Relaxed structures: SmTlTe2

In SmTlTe2, every Tl atom was replaced by Ag or In. Each began in the structure of SmTlTe2, and the atoms and the lattice relaxed within its symmetry.

SmTlTe2 (R-3m), spin-polarized, relaxed in PBEsol (VASP):
{"group": "R-3m", "cell": {"a": 4.484, "c": 23.466}, "sites": [["Sm", "3b", 0, 0, 0.5], ["Te", "6c", 0, 0, 0.2416], ["Tl", "3a", 0, 0, 0]]}

SmAgTe2 (R-3m), spin-polarized, unstable to distortion according to a learned potential, relaxed in PBEsol (VASP):
{"group": "R-3m", "cell": {"a": 4.473, "c": 19.663}, "sites": [["Ag", "3a", 0, 0, 0], ["Sm", "3b", 0, 0, 0.5], ["Te", "6c", 0, 0, 0.256]]}
